Computed properties of AuBO2 (Fmmm)

AuBO2 was derived from AgBO2 (C2/m) by replacing Ag by Au.

Method
Structure relaxed by PBEsol in our DFT code. Relaxed separately: the hybrid HSE06 (our DFT code), the machine-learned potential MACE-MPA-0 and r2SCAN (VASP).

Computing times, on virtual CPUs of a shared AMD EPYC server
Method | k-points | One run
PBEsol (our DFT code) | 7×7×6 | 30 s on 1 CPU
r2SCAN (VASP) | 7×7×6 | not given
HSE06 (our DFT code) | 4×4×3 | 55 s on 1 CPU
HSE12s (our DFT code) | 4×4×3 | 74 s on 1 CPU
MACE-MPA-0 | n/a | under 1 s on 1 CPU
One run is the wall time to compute the 8-atom cell from scratch, at fixed geometry with those k-points, plus any analysis of its bands, orbitals and charges, which differs between methods. Semilocal runs correct the energies, forces and stresses of HSE06 (our DFT code) and HSE12s (our DFT code) for a coarse k-mesh, and a single run's time leaves them out.

The cell's proportions changed by 86% as it relaxed. The HSE06 k-mesh is coarse, which can put its gap about 0.05 eV off.

Properties
Property | PBEsol | HSE06 | MACE-MPA-0 | r2SCAN
Band gap (eV) | 1.26 | 2.47 | n/a | 1.45
Formation energy (eV/atom) | −1.364 | −1.388 | −1.436 | −1.453
Volume per atom (Å³) | 13.73 | 14.35 | 14.55 | 13.95
Harmonic-mean electron mass (m_e) | n/a | 0.872 | n/a | n/a
Harmonic-mean hole mass (m_e) | n/a | 1.02 | n/a | n/a
Highest TO phonon at Γ (cm⁻¹) | 1192 | 1228 | 1066 | 1205

In PBEsol the gap is direct; the valence edge is mainly Au d and O p. N12 in the program VASP disagrees on the harmonic-mean hole mass, giving 1.28 m_e.

Stability
At 0 K, PBEsol finds almost no stiffness against one strain, though PBEsol in the program VASP finds no imaginary vibration at the zone centre.

Structure
{"space_group": "Fmmm (No. 69)", "abc_angstrom": [4.114, 9.552, 11.18], "angles": [90, 90, 90], "sites": [["B", "8f", 0.25, 0.25, 0.25], ["O", "16m", 0, 0.1705, 0.1832], ["Au", "8h", 0, 0.1494, 0]]}

B has 4 O at 1.48 Å.